Computed properties of Pt2Pd2Fe3Co3 (Pmm2)

This crystal was modelled from PtPdNi3 (Imm2; itself made from Ni by substitution) by replacing Ni by Co, then making a 1 + 1 superlattice of Co and Fe (100) planes (on the ordered crystal's own axes).

How was it computed?
We optimised the atoms and lattice with plane-wave PBEsol in our DFT code, keeping the symmetry. We then ran the hybrid HSE06 (our DFT code) on the result. For comparison we relaxed it with the machine-learned potential MACE-MPA-0.

Computing times, on virtual CPUs of a shared AMD EPYC server
Method | k-points | One run
PBEsol (our DFT code) | 12×9×3 | 3.8 min on 1 CPU
r2SCAN (VASP) | 12×9×3 | not given
OFR2 (VASP) | 12×9×3 | not given
HSE06 (our DFT code) | 11×9×3 | 2.4 min on 16 CPUs
HSE12 (our DFT code) | 11×9×3 | 2.2 min on 16 CPUs
MACE-MPA-0 | n/a | under 1 s on 1 CPU
PBEsol+DMFT (w2dynamics) | 14×10×4 | not given
One run is the wall time to compute the 10-atom cell from scratch, at fixed geometry with those k-points, plus any analysis of its bands, orbitals and charges, which differs between methods. DMFT's k-points and times are for primitive cells, which can have fewer atoms, and one run covers its bands and all the iterations of its loop.

HSE06 tends to make a metal's bands too wide and its moments too large, so a GGA is often nearer to measurement. The density of states is a broadened average over interpolated bands, and can be 20% or more from the value at the Fermi level itself. Bulk Pt2Pd2Fe3Co3 (1 + 1 superlattice) was computed with parallel spins. At its relaxed geometry under PBEsol, the lower of two antiparallel starts ends within 15 meV per magnetic atom, so the true order is left open.

Where are the atoms?
The crystal is orthorhombic (Pmm2). Its primitive cell in POSCAR format:
Pt2Pd2Fe3Co3
1.0
0 0 2.66
3.5241 0 0
0 13.521 0
Fe Co Pd Pt
3 3 2 2
Direct
0 0 0.0072
0 0 0.1914
0 0 0.6008
0.5 0.5 0.5115
0.5 0.5 0.6868
0.5 0.5 0.1007
0 0 0.7896
0.5 0.5 0.2922
0 0 0.4112
0.5 0.5 0.9088

What does the calculation predict?
Property | PBEsol | HSE06 | MACE-MPA-0
Formation energy (eV/atom) | −0.014 | n/a | −0.045
Spin moment per atom (μB) | 1.47 | 1.71 | n/a
Volume per atom (Å³) | 12.67 | n/a | 13.41
Bulk modulus (GPa) | n/a | n/a | 174
Density of states within 0.4 eV of E_F (states/eV per atom) | 1.04 | 0.38 | n/a

It has no band gap in PBEsol, and the states at the Fermi level are mainly Co d and Fe d. It has none in HSE06 or HSE12 either. Dynamical mean-field theory (PBEsol+DMFT in w2dynamics; U = 7.3 eV and J = 0.88 eV on Co d; U = 6.6 eV and J = 0.82 eV on Fe d; U = 5.1 eV and J = 0.7 eV on Pd d) describes the paramagnet at 600 K. Such results depend on U and J. The paramagnet is a bad metal, in which d electrons of Fe scatter too strongly to form quasiparticles, so it has no mass enhancement. It has unscreened d moments of up to 2.5 μB.

What is known of its stability?
At 0 K, MACE-MPA-0 finds no imaginary vibration in a supercell of 80 atoms.